Relaxed structures: Mo2S3Se

One point defect at a time was put into Mo2S3Se: Se-on-S antisite (site 2 of 3); Se vacancy; Mo vacancy (next to 6 S). The perfect cell has 36 atoms. Its lattice was held, and the atoms relaxed.

A neutral Se-on-S antisite (site 2 of 3) in Mo2S3Se (P-3m1), 36-atom cell, relaxed in PBE+D3(BJ) (VASP):
{"group": "P31m", "cell": {"a": 5.506, "c": 24.48}, "sites": [["Mo", "1a", 0, 0, 0.3788], ["Mo", "1a", 0, 0, 0.8765], ["Mo", "2b", "1/3", "2/3", 0.3791], ["Mo", "2b", "1/3", "2/3", 0.8765], ["Mo", "3c", 0, 0.6631, 0.1211], ["Mo", "3c", 0, 0.6667, 0.6225], ["S", "1a", 0, 0, 0.0588], ["S", "1a", 0, 0, 0.5595], ["S", "2b", "1/3", "2/3", 0.0573], ["S", "2b", "1/3", "2/3", 0.1847], ["S", "2b", "1/3", "2/3", 0.5595], ["S", "3c", 0, 0.6666, 0.813], ["S", "3c", 0, 0.6668, 0.94], ["S", "3c", 0, 0.667, 0.442], ["Se", "1a", 0, 0, 0.1913], ["Se", "1a", 0, 0, 0.6929], ["Se", "2b", "1/3", "2/3", 0.6929], ["Se", "3c", 0, 0.6656, 0.3086]]}

A neutral Se vacancy in Mo2S3Se (P-3m1), 36-atom cell, relaxed in PBE+D3(BJ) (VASP):
{"group": "P31m", "cell": {"a": 5.506, "c": 24.48}, "sites": [["Mo", "1a", 0, 0, 0.3776], ["Mo", "1a", 0, 0, 0.8769], ["Mo", "2b", "1/3", "2/3", 0.3777], ["Mo", "2b", "1/3", "2/3", 0.8768], ["Mo", "3c", 0, 0.6667, 0.1227], ["Mo", "3c", 0, 0.6726, 0.6228], ["S", "1a", 0, 0, 0.0591], ["S", "1a", 0, 0, 0.1862], ["S", "1a", 0, 0, 0.5602], ["S", "2b", "1/3", "2/3", 0.0591], ["S", "2b", "1/3", "2/3", 0.1862], ["S", "2b", "1/3", "2/3", 0.5602], ["S", "3c", 0, 0.6666, 0.9404], ["S", "3c", 0, 0.6668, 0.4407], ["S", "3c", 0, 0.6672, 0.8133], ["Se", "2b", "1/3", "2/3", 0.6933], ["Se", "3c", 0, 0.6666, 0.3073]]}

A neutral Mo vacancy (next to 6 S) in Mo2S3Se (P-3m1), 36-atom cell, spin-polarized, relaxed in PBE+D3(BJ) (VASP):
{"group": "P31m", "cell": {"a": 5.506, "c": 24.48}, "sites": [["Mo", "1a", 0, 0, 0.3788], ["Mo", "2b", "1/3", "2/3", 0.3788], ["Mo", "2b", "1/3", "2/3", 0.876], ["Mo", "3c", 0, 0.6664, 0.122], ["Mo", "3c", 0, 0.6664, 0.6229], ["S", "1a", 0, 0, 0.0584], ["S", "1a", 0, 0, 0.1855], ["S", "1a", 0, 0, 0.5601], ["S", "2b", "1/3", "2/3", 0.0583], ["S", "2b", "1/3", "2/3", 0.1855], ["S", "2b", "1/3", "2/3", 0.56], ["S", "3c", 0, 0.6528, 0.9394], ["S", "3c", 0, 0.6542, 0.8131], ["S", "3c", 0, 0.6667, 0.4417], ["Se", "1a", 0, 0, 0.6935], ["Se", "2b", "1/3", "2/3", 0.6935], ["Se", "3c", 0, 0.6667, 0.3083]]}
